Crystal record: Sc3AlAs4S16 (I-4)

Sc3AlAs4S16 was modelled from InAsS4 (I-4) by replacing In by Sc, then replacing 25% of the Sc by Al in an ordered pattern.

HSE06: hybrid DFT (our DFT code), gave the structure
G0W0@PBEsol: many-body GW (VASP), at the HSE06 geometry
r2SCAN: meta-GGA DFT (our DFT code), relaxed for itself

Computing times, on virtual CPUs of a shared AMD EPYC server
Method | k-points | One run
HSE06 (our DFT code) | 3×3×3 | 1.9 min on 4 CPUs
r2SCAN (our DFT code) | 3×3×3 | 55 s on 2 CPUs
r2SCAN+D3(BJ)-ATM (our DFT code) | 3×3×3 | 50 s on 1 CPU
MVS (VASP) | 3×3×3 | not given
M05 (VASP) | 2×2×2 | not given
G0W0@PBEsol (VASP) | 2×2×2 | not given
evGW0@r2SCAN (VASP) | 1×1×1 | not given
One run is the wall time to compute the 24-atom cell from scratch, at fixed geometry with those k-points, plus any analysis of its bands, orbitals and charges, which differs between methods.

The G0W0@PBEsol gap is rough, as its basis and k-mesh aren't fully converged. The formation energy's elemental references include the S8 molecule.

Property | HSE06 | G0W0@PBEsol | r2SCAN
Band gap (eV) | 2.40 | 2.78 | 1.59
Formation energy (eV/atom) | −0.683 | n/a | −0.721
Volume per atom (Å³) | 26.80 | n/a | 26.06
Harmonic-mean electron mass (m_e) | 0.767 | n/a | 0.817
Harmonic-mean hole mass (m_e) | 2.23 | n/a | 2.23

The self-consistent evGW0@r2SCAN in the program VASP gives a band gap of 3.32 eV. Local-orbital LDA in the program CP2K disagrees on the volume per atom, giving 22.31 Å³. MVS in the program VASP disagrees on the harmonic-mean hole mass, giving 2.86 m_e.

At 0 K, PBEsol in our DFT code finds it unstable, with imaginary vibration at the zone centre (down to 78i cm⁻¹).

Tetragonal, I-4 (No. 82), with a = 8.505 Å, c = 17.786 Å
S 8g (0.238, 0.032, 0.1921), 8g (0.027, 0.237, 0.0574), 8g (0.250, 0.462, 0.1816), 8g (0.462, 0.236, 0.0573)
As 8g (0.246, 0.239, 0.1217)
Al 2a (0, 0, 0)
Sc 2c (0, 1/2, 1/4), 2b (0, 0, 1/2), 2d (1/2, 0, 1/4)